Relaxed structures: HfTiSSe3

One point defect at a time was put into HfTiSSe3: S vacancy; Ti interstitial. The perfect cell has 24 atoms. Its lattice was held, and the atoms relaxed.

A neutral S vacancy in HfTiSSe3 (P3m1), 24-atom cell, relaxed in PBE+D3(BJ) (VASP):
{"group": "P3m1", "cell": {"a": 7.155, "c": 11.789}, "sites": [["Hf", "1a", 0, 0, 0.0077], ["Hf", "3d", 0.5005, 0.001, 0.007], ["S", "3d", 0.3351, 0.1676, 0.1304], ["Se", "1b", "1/3", "2/3", 0.6276], ["Se", "1c", "2/3", "1/3", 0.3707], ["Se", "1c", "2/3", "1/3", 0.8673], ["Se", "3d", 0.1675, 0.335, 0.8676], ["Se", "3d", 0.1681, 0.3362, 0.369], ["Se", "3d", 0.3316, 0.1658, 0.6271], ["Ti", "1a", 0, 0, 0.4954], ["Ti", "3d", 0.5001, 0.0002, 0.4991]]}

A neutral Ti interstitial in HfTiSSe3 (P3m1), 24-atom cell, relaxed in PBE+D3(BJ) (VASP):
{"group": "P3m1", "cell": {"a": 7.155, "c": 11.789}, "sites": [["Hf", "1c", "2/3", "1/3", 0.0059], ["Hf", "3d", 0.1701, 0.3403, 0.013], ["S", "1a", 0, 0, 0.1297], ["S", "3d", 0.5019, 0.0037, 0.1335], ["Se", "1a", 0, 0, 0.6265], ["Se", "1b", "1/3", "2/3", 0.3738], ["Se", "1b", "1/3", "2/3", 0.8683], ["Se", "3d", 0.0095, 0.5048, 0.6276], ["Se", "3d", 0.3232, 0.1616, 0.8662], ["Se", "3d", 0.3358, 0.1679, 0.3669], ["Ti", "1c", "2/3", "1/3", 0.5021], ["Ti", "1c", "2/3", "1/3", 0.7416], ["Ti", "3d", 0.1604, 0.3208, 0.4924]]}
